Relaxed structures: HfTi2Ru3Al6

In HfTi2Ru3Al6, every Ru atom was replaced by Fe or Os. Each began in the structure of HfTi2Ru3Al6, and the atoms and the lattice relaxed within its symmetry.

HfTi2Ru3Al6 (Imm2), relaxed in r2SCAN (our DFT code):
{"group": "Imm2", "cell": {"a": 4.36, "b": 13.076, "c": 6.214}, "sites": [["Al", "2a", 0, 0, 0.5023], ["Al", "2b", 0, 0.5, 0.7694], ["Al", "4d", 0, 0.1713, 0.7405], ["Al", "4d", 0, 0.3366, 0.4985], ["Hf", "2a", 0, 0, 0.9996], ["Ru", "2b", 0, 0.5, 0.2362], ["Ru", "4d", 0, 0.1701, 0.2566], ["Ti", "4d", 0, 0.3312, 0.0006]]}

HfTi2Ru3Al6 (Imm2), relaxed in vdW-DF3-opt1 (Quantum ESPRESSO):
{"group": "Imm2", "cell": {"a": 4.343, "b": 13.022, "c": 6.241}, "sites": [["Al", "2a", 0, 0, 0.5028], ["Al", "2b", 0, 0.5, 0.7718], ["Al", "4d", 0, 0.1719, 0.7392], ["Al", "4d", 0, 0.3373, 0.4981], ["Hf", "2a", 0, 0, 0.9997], ["Ru", "2b", 0, 0.5, 0.2348], ["Ru", "4d", 0, 0.1703, 0.2575], ["Ti", "4d", 0, 0.3309, 0.0006]]}

HfTi2Ru3Al6 (Imm2), relaxed in HSE06 (our DFT code):
{"group": "Imm2", "cell": {"a": 4.344, "b": 13.026, "c": 6.207}, "sites": [["Al", "2a", 0, 0, 0.5029], ["Al", "2b", 0, 0.5, 0.7715], ["Al", "4d", 0, 0.1718, 0.7395], ["Al", "4d", 0, 0.3369, 0.498], ["Hf", "2a", 0, 0, 0.9997], ["Ru", "2b", 0, 0.5, 0.235], ["Ru", "4d", 0, 0.1704, 0.2572], ["Ti", "4d", 0, 0.331, 0.0007]]}

HfTi2Fe3Al6 (Imm2), relaxed in PBEsol (our DFT code):
{"group": "Imm2", "cell": {"a": 4.253, "b": 12.754, "c": 6.035}, "sites": [["Al", "2a", 0, 0, 0.5039], ["Al", "2b", 0, 0.5, 0.7696], ["Al", "4d", 0, 0.1718, 0.7406], ["Al", "4d", 0, 0.3363, 0.4974], ["Fe", "2b", 0, 0.5, 0.2361], ["Fe", "4d", 0, 0.1701, 0.2566], ["Hf", "2a", 0, 0, 0.9991], ["Ti", "4d", 0, 0.3315, 0.0011]]}

HfTi2Fe3Al6 (Imm2), relaxed in HSE06 (our DFT code):
{"group": "Imm2", "cell": {"a": 4.247, "b": 12.736, "c": 6.037}, "sites": [["Al", "2a", 0, 0, 0.504], ["Al", "2b", 0, 0.5, 0.7705], ["Al", "4d", 0, 0.1719, 0.7403], ["Al", "4d", 0, 0.3359, 0.4973], ["Fe", "2b", 0, 0.5, 0.236], ["Fe", "4d", 0, 0.1702, 0.2566], ["Hf", "2a", 0, 0, 0.9991], ["Ti", "4d", 0, 0.3313, 0.0011]]}

HfTi2Os3Al6 (Imm2), relaxed in PBEsol (our DFT code):
{"group": "Imm2", "cell": {"a": 4.337, "b": 13.006, "c": 6.25}, "sites": [["Al", "2a", 0, 0, 0.5024], ["Al", "2b", 0, 0.5, 0.7717], ["Al", "4d", 0, 0.1717, 0.7392], ["Al", "4d", 0, 0.3373, 0.4983], ["Hf", "2a", 0, 0, 0.9997], ["Os", "2b", 0, 0.5, 0.2358], ["Os", "4d", 0, 0.1701, 0.257], ["Ti", "4d", 0, 0.3309, 0.0006]]}

HfTi2Os3Al6 (Imm2), relaxed in vdW-DF3-opt1 (Quantum ESPRESSO):
{"group": "Imm2", "cell": {"a": 4.326, "b": 12.971, "c": 6.328}, "sites": [["Al", "2a", 0, 0, 0.5029], ["Al", "2b", 0, 0.5, 0.7741], ["Al", "4d", 0, 0.172, 0.7379], ["Al", "4d", 0, 0.3376, 0.498], ["Hf", "2a", 0, 0, 0.9998], ["Os", "2b", 0, 0.5, 0.2344], ["Os", "4d", 0, 0.1702, 0.258], ["Ti", "4d", 0, 0.3304, 0.0006]]}

HfTi2Os3Al6 (Imm2), relaxed in HSE06 (our DFT code):
{"group": "Imm2", "cell": {"a": 4.345, "b": 13.03, "c": 6.239}, "sites": [["Al", "2a", 0, 0, 0.5029], ["Al", "2b", 0, 0.5, 0.7732], ["Al", "4d", 0, 0.172, 0.7385], ["Al", "4d", 0, 0.3372, 0.498], ["Hf", "2a", 0, 0, 0.9997], ["Os", "2b", 0, 0.5, 0.235], ["Os", "4d", 0, 0.1703, 0.2574], ["Ti", "4d", 0, 0.3308, 0.0008]]}

HfTi2Fe3Al6 (Imm2), held on the lattice of HfTi2Ru3Al6, relaxed in r2SCAN (our DFT code):
{"group": "Imm2", "cell": {"a": 4.36, "b": 13.076, "c": 6.214}, "sites": [["Al", "2a", 0, 0, 0.5043], ["Al", "2b", 0, 0.5, 0.7708], ["Al", "4d", 0, 0.1718, 0.74], ["Al", "4d", 0, 0.3362, 0.4972], ["Fe", "2b", 0, 0.5, 0.2352], ["Fe", "4d", 0, 0.1701, 0.2569], ["Hf", "2a", 0, 0, 0.999], ["Ti", "4d", 0, 0.3312, 0.0012]]}

HfTi2Fe3Al6 (Imm2), held on the lattice of HfTi2Ru3Al6, relaxed in PBEsol (our DFT code):
{"group": "Imm2", "cell": {"a": 4.342, "b": 13.022, "c": 6.202}, "sites": [["Al", "2a", 0, 0, 0.5047], ["Al", "2b", 0, 0.5, 0.7713], ["Al", "4d", 0, 0.1721, 0.7398], ["Al", "4d", 0, 0.3366, 0.4968], ["Fe", "2b", 0, 0.5, 0.2348], ["Fe", "4d", 0, 0.1702, 0.2572], ["Hf", "2a", 0, 0, 0.9989], ["Ti", "4d", 0, 0.3312, 0.0013]]}

HfTi2Fe3Al6 (Imm2), held on the lattice of HfTi2Ru3Al6, relaxed in HSE06 (our DFT code):
{"group": "Imm2", "cell": {"a": 4.344, "b": 13.027, "c": 6.206}, "sites": [["Al", "2a", 0, 0, 0.4951], ["Al", "2b", 0, 0.5, 0.2273], ["Al", "4d", 0, 0.1722, 0.2607], ["Al", "4d", 0, 0.3363, 0.5034], ["Fe", "2b", 0, 0.5, 0.7655], ["Fe", "4d", 0, 0.1704, 0.7428], ["Hf", "2a", 0, 0, 0.0009], ["Ti", "4d", 0, 0.331, 0.9986]]}
